Relaxed structures: ScInO3

In ScInO3, a fraction x of the In atoms was replaced by Ga. Every composition used one cell of 10 atoms with 2 of these sites, and the atoms and the lattice relaxed.

Sc2InGaO6 (R3), relaxed in PBE (VASP):
{"group": "R3", "cell": {"a": 5.33, "c": 14.381}, "sites": [["Ga", "3a", 0, 0, 0.398], ["In", "3a", 0, 0, 0.6109], ["O", "9b", 0.0093, 0.706, 0.496], ["O", "9b", 0.0177, 0.3817, 0.6679], ["Sc", "3a", 0, 0, 0.106], ["Sc", "3a", 0, 0, 0.8933]]}
